Crystal record: TiPt2Al5 (P2/m)

TiPt2Al5 was derived from TiNi2Al5 (P2/m; itself made from Al by substitution) by replacing Ni by Pt.

The geometry is from r2SCAN (our DFT code, 500 eV cutoff) under symmetry constraints. Values from the hybrid HSE06 (our DFT code), PBEsol (our DFT code) and the machine-learned potential MACE-MPA-0 follow a separate relaxation.

Computing times, on virtual CPUs of a shared AMD EPYC server
Method | k-points | One run
r2SCAN (our DFT code) | 8×7×8 | 78 s on 1 CPU
r2SCAN (VASP) | 8×7×8 | not given
PBEsol (our DFT code) | 8×7×8 | 46 s on 1 CPU
rMS-RPBEl (VASP) | 8×7×8 | not given
r2SCAN+rVV10 (our DFT code) | 8×7×8 | 49 s on 1 CPU
HSE12s (our DFT code) | 7×6×7 | 63 s on 4 CPUs
HSE06 (our DFT code) | 7×6×7 | 62 s on 4 CPUs
MACE-MPA-0 | n/a | under 1 s on 1 CPU
PBEsol+DMFT (w2dynamics) | 8×8×6 | not given
One run is the wall time to compute the 8-atom cell from scratch, at fixed geometry with those k-points, plus any analysis of its bands, orbitals and charges, which differs between methods. DMFT's k-points and times are for primitive cells, which can have fewer atoms, and one run covers its bands and all the iterations of its loop.

HSE06 tends to make a metal's bands too wide and its moments too large, so a GGA is often nearer to measurement. The density of states is a broadened average over interpolated bands, and can be 20% or more from the value at the Fermi level itself.

Property | r2SCAN | HSE06 | PBEsol | MACE-MPA-0
Formation energy (eV/atom) | −0.575 | −0.617 | −0.539 | −0.556
Volume per atom (Å³) | 15.07 | 15.08 | 14.99 | 15.07
Bulk modulus (GPa) | n/a | 147 | 147 | 138
Density of states at E_F (states/eV per atom) | 0.49 | 0.35 | 0.56 | n/a
Shear modulus (GPa) | n/a | 55 | 53 | 47
Debye temperature from elasticity (K) | n/a | 356 | 350 | 332
Highest phonon at Γ (cm⁻¹) | n/a | 393 | 386 | 294

It has no band gap in r2SCAN. It has none in HSE12s or HSE06 either. Dynamical mean-field theory (PBEsol+DMFT in w2dynamics; U = 3.7 eV and J = 0.57 eV on Ti d) describes the paramagnet at 600 K. Such results depend on U and J. The paramagnet is a Fermi liquid. It has a mass enhancement of 1.1 and no large unscreened d moment.

At 0 K, PBEsol finds no imaginary vibration at the zone centre.

The crystal is monoclinic (P2/m). Its primitive cell in POSCAR format:
TiPt2Al5
1.0
4.7624 0 0.0023
0 5.6672 0
-1.5851 0 4.4673
Al Ti Pt
5 1 2
Direct
0 0.5 0
0 0.7478 0.5
0.5 0 0.5
0 0.2522 0.5
0.5 0.5 0.5
0 0 0
0.5 0.7513 0
0.5 0.2487 0